Ga4N2AsSb (P3m1)

Ga4N2AsSb was derived from In4N2AsSb (P3m1; itself made from InAs by substitution) by replacing In by Ga.

How was it computed?
The geometry is from PBEsol (VASP, 520 eV cutoff) under symmetry constraints. Values from the machine-learned potential MACE-MPA-0 and LAK (VASP) follow a separate relaxation.

Computing times, on virtual CPUs of a shared Intel Xeon server
Method | k-points | One run
PBEsol (VASP) | 13×13×3 | 3.6 min on 1 CPU
LAK (VASP) | 13×13×3 | 4.9 min on 6 CPUs
HSE06 (VASP) | 7×7×2 | 9.6 min on 16 CPUs
MACE-MPA-0 | n/a | under 1 s on 1 CPU
One run is the wall time to compute the 8-atom cell from scratch, at fixed geometry with those k-points, plus any analysis of its bands, orbitals and charges, which differs between methods.

The cell's proportions changed by 33% as it relaxed. A machine-learned potential finds that this structure, once disturbed, distorts and gains at least 100 meV per atom. The density of states is a broadened average over interpolated bands, and can be 20% or more from the value at the Fermi level itself.

Where are the atoms?
The crystal is trigonal (P3m1). Its primitive cell in fractional coordinates:
a, b, c = 3.255, 3.255, 14.701 Å; α, β, γ = 90°, 90°, 120°
N 0.6667 0.3333 0.4908
N 0.3333 0.6667 0.6642
As 0.6667 0.3333 0.8732
Ga 0.6667 0.3333 0.3506
Ga 0.3333 0.6667 0.9807
Ga 0.6667 0.3333 0.7017
Ga 0.3333 0.6667 0.5276
Sb 0.3333 0.6667 0.1622

What does the calculation predict?
Method | Formation energy (eV/atom) | Volume per atom (Å³) | Bulk modulus (GPa) | Density of states at E_F (states/eV per atom)
PBEsol | −0.124 | 16.86 | n/a | 0.22
MACE-MPA-0 | −0.112 | 18.19 | 49 | n/a
LAK | −0.129 | 18.97 | n/a | 0.17

It has no band gap in PBEsol, and the states at the Fermi level are mainly As p, Ga p and Sb p.

What is known of its stability?
At 0 K, MACE-MPA-0 finds it unstable, with imaginary vibration in a supercell of 32 atoms (down to 29i cm⁻¹).